Relaxed structures: MgZn2Te3

Films of MgZn2Te3 with (11-20) faces were cut to different thicknesses. Each has the bulk's composition, and bare surfaces. Indices refer to the conventional cell of the ordered crystal (P3m1). On the cubic axes of the simpler crystal in which Mg and Zn aren't told apart, (11-20) is of the type {110}. The in-plane lattice was held at the bulk's, and all atoms relaxed.

The (11-20) surface of MgZn2Te3 (P3m1), 4.4 Å film, relaxed in PBE:
12
Lattice="10.9435 0 0 0 7.6874 0 0 0 15.2192" pbc="T T F"
Te 8.451 3.716 6.163
Te 4.635 0.967 6.339
Te 1.034 6.247 6.354
Zn 10.82 4.06 7.235
Mg 7.169 1.566 7.332
Zn 3.458 6.507 7.316
Zn 3.458 2.663 7.903
Mg 7.169 5.41 7.887
Zn 10.82 0.216 7.984
Te 1.034 2.403 8.865
Te 4.635 4.81 8.88
Te 8.451 7.559 9.056

The (11-20) surface of MgZn2Te3 (P3m1), 6.7 Å film, relaxed in PBE:
18
Lattice="10.9435 0 0 0 7.6874 0 0 0 17.4383" pbc="T T F"
Te 8.33 3.875 6.234
Te 4.448 1.241 6.376
Te 0.931 6.376 6.393
Mg 7.161 1.468 6.856
Zn 10.815 4.059 7.013
Zn 3.45 6.604 7.038
Zn 3.745 2.343 8.719
Te 1.018 2.401 8.719
Te 4.623 4.931 8.719
Mg 7.487 4.91 8.719
Zn 0.194 7.486 8.719
Te 8.421 7.556 8.719
Zn 10.815 4.059 10.426
Zn 3.45 6.604 10.4
Mg 7.161 1.468 10.582
Te 0.931 6.376 11.046
Te 4.448 1.241 11.062
Te 8.33 3.875 11.204

The (11-20) surface of MgZn2Te3 (P3m1), 8.9 Å film, relaxed in PBE:
24
Lattice="10.9435 0 0 0 7.6874 0 0 0 19.6575" pbc="T T F"
Te 8.355 3.851 6.132
Te 4.441 1.237 6.353
Te 0.919 6.384 6.383
Mg 7.116 1.549 6.997
Zn 10.782 4.096 7.082
Zn 3.407 6.646 7.138
Mg 7.413 5 8.484
Zn 3.682 2.434 8.589
Zn 0.131 7.57 8.618
Te 0.987 2.454 8.787
Te 4.578 4.99 8.802
Te 8.379 7.599 8.809
Te 8.379 3.755 10.849
Te 4.578 1.147 10.856
Te 0.987 6.298 10.871
Zn 0.131 3.727 11.039
Zn 3.682 6.278 11.068
Mg 7.413 1.156 11.174
Zn 3.407 2.803 12.519
Zn 10.782 0.252 12.575
Mg 7.116 5.393 12.66
Te 0.919 2.54 13.274
Te 4.441 5.081 13.305
Te 8.355 0.008 13.525
